Relaxed structures: NaF

In NaF, every Na atom was replaced by Li or Cs. Each began in the structure of NaF, and the atoms and the lattice relaxed within its symmetry.

LiF (Fm-3m), relaxed in PBE+D3 (CP2K):
{"group": "Fm-3m", "cell": {"a": 4.011}, "sites": [["F", "4b", 0, 0, 0.5], ["Li", "4a", 0, 0, 0]]}

CsF (Fm-3m), relaxed in PBEsol (VASP):
{"group": "Fm-3m", "cell": {"a": 5.958}, "sites": [["Cs", "4a", 0, 0, 0], ["F", "4b", 0, 0, 0.5]]}

CsF (Fm-3m), relaxed in PBE+D3 (CP2K):
{"group": "Fm-3m", "cell": {"a": 6.122}, "sites": [["Cs", "4a", 0, 0, 0], ["F", "4b", 0, 0, 0.5]]}
